Computed properties of AgAu5Ga2 (I4/mmm)

AgAu5Ga2 was built from Ag3In (Pm-3m) by replacing 83.3% of the Ag by Au in an ordered pattern, then replacing In by Ga.

Structure relaxed by r2SCAN in our DFT code. Relaxed separately: PBEsol (our DFT code), the machine-learned potential PET-MAD-S 1.6 and SOGGA (VASP).

Computing times, on virtual CPUs of a shared Intel Xeon server
Method | k-points | One run
r2SCAN (our DFT code) | 9×9×9 | 2.5 min on 2 CPUs
PBEsol (our DFT code) | 9×9×9 | 2.6 min on 1 CPU
SOGGA (VASP) | 9×9×9 | not given
HISS (our DFT code) | 7×7×7 | 3.5 min on 8 CPUs
HSE06 (our DFT code) | 7×7×7 | 3.8 min on 8 CPUs
PET-MAD-S 1.6 | n/a | under 1 s on 1 CPU
One run is the wall time to compute the 8-atom cell from scratch, at fixed geometry with those k-points, plus any analysis of its bands, orbitals and charges, which differs between methods.

The cell's proportions changed by 39% as it relaxed. A machine-learned potential finds that this structure, once disturbed, distorts and gains at least 31 meV per atom. SOGGA is a GGA for solids, which keeps the gradient expansion to second order. The density of states is a broadened average over interpolated bands, and can be 20% or more from the value at the Fermi level itself.

The crystal is tetragonal (I4/mmm). Its primitive cell in fractional coordinates:
a, b, c = 5.643, 5.643, 5.643 Å; α, β, γ = 72.68°, 113.86°, 72.68°
Au 0 0.5 0
Au 0.5 0.5 0.5
Au 0.5 0 0
Au 0 0 0.5
Au 0 0.5 0.5
Ag 0.5 0.5 0
Ga 0 0 0
Ga 0.5 0 0.5

At 0 K, r2SCAN finds it unstable, with imaginary vibration at the zone centre (down to 48i cm⁻¹).

Property | r2SCAN | PBEsol | PET-MAD-S 1.6 | SOGGA
Formation energy (eV/atom) | −0.042 | −0.081 | −0.033 | −0.093
Volume per atom (Å³) | 17.22 | 16.76 | 17.51 | 16.48
Density of states at E_F (states/eV per atom) | 0.24 | 0.26 | n/a | 0.26
Highest phonon at Γ (cm⁻¹) | 166 | 174 | 169 | n/a

It has no band gap in r2SCAN. It has none in HISS or HSE06 either. With 12×12×12 k-points in place of 9×9×9, r2SCAN gives a density of states at E_F of 0.29 states/eV per atom.